Relaxed structures: ZrGeTe

Films of ZrGeTe with (100) faces were cut to different thicknesses. Each has the bulk's composition, and bare surfaces. The in-plane lattice was held at the bulk's, and all atoms relaxed.

The (100) surface of ZrGeTe (P4/nmm), 3.9 Å film, relaxed in PBEsol (VASP):
6
Lattice="3.8428 0 0 0 8.5611 0 0 0 14.9416" pbc="T T F"
Te 0 3.954 5.677
Ge 1.921 7.963 6.998
Zr 1.921 2.545 7.307
Zr 0 6.016 7.635
Ge 0 0.598 7.944
Te 1.921 4.607 9.264

The (100) surface of ZrGeTe (P4/nmm), 7.8 Å film, relaxed in PBEsol (VASP):
12
Lattice="3.8428 0 0 0 8.5611 0 0 0 18.8247" pbc="T T F"
Te 0 3.327 6.309
Ge 1.921 8.371 6.62
Zr 0 6.344 6.79
Zr 1.921 2.217 8.27
Ge 0 8.553 8.408
Te 1.921 5.278 8.575
Te 0 3.283 10.249
Ge 1.921 0.008 10.417
Zr 0 6.344 10.555
Zr 1.921 2.217 12.035
Ge 0 0.191 12.205
Te 1.921 5.234 12.516

The (100) surface of ZrGeTe (P4/nmm), 11.6 Å film, relaxed in PBEsol (VASP):
18
Lattice="3.8428 0 0 0 8.5611 0 0 0 22.7079" pbc="T T F"
Te 0 3.289 6.371
Ge 1.921 8.395 6.628
Zr 0 6.359 6.788
Zr 1.921 2.187 8.343
Ge 0 8.559 8.432
Te 1.921 5.231 8.533
Te 0 3.236 10.345
Ge 1.921 0.006 10.409
Zr 0 6.411 10.432
Zr 1.921 2.151 12.276
Ge 0 8.555 12.299
Te 1.921 5.325 12.363
Te 0 3.33 14.175
Ge 1.921 0.002 14.276
Zr 0 6.374 14.365
Zr 1.921 2.202 15.92
Ge 0 0.167 16.08
Te 1.921 5.272 16.337

The (100) surface of ZrGeTe (P4/nmm), 15.5 Å film, relaxed in PBEsol (VASP):
24
Lattice="3.8428 0 0 0 8.5611 0 0 0 26.591" pbc="T T F"
Te 0 3.284 6.395
Ge 1.921 8.392 6.642
Zr 0 6.361 6.814
Ge 0 0 8.448
Zr 1.921 2.182 8.369
Te 1.921 5.221 8.554
Ge 1.921 0.006 10.424
Te 0 3.224 10.382
Zr 0 6.413 10.444
Ge 0 0 12.316
Zr 1.921 2.132 12.326
Te 1.921 5.292 12.35
Te 0 3.269 14.241
Ge 1.921 0 14.275
Zr 0 6.429 14.265
Zr 1.921 2.148 16.147
Te 1.921 5.337 16.209
Ge 0 8.555 16.167
Te 0 3.34 18.037
Ge 1.921 0 18.143
Zr 0 6.379 18.222
Zr 1.921 2.2 19.777
Ge 0 0.169 19.949
Te 1.921 5.277 20.196
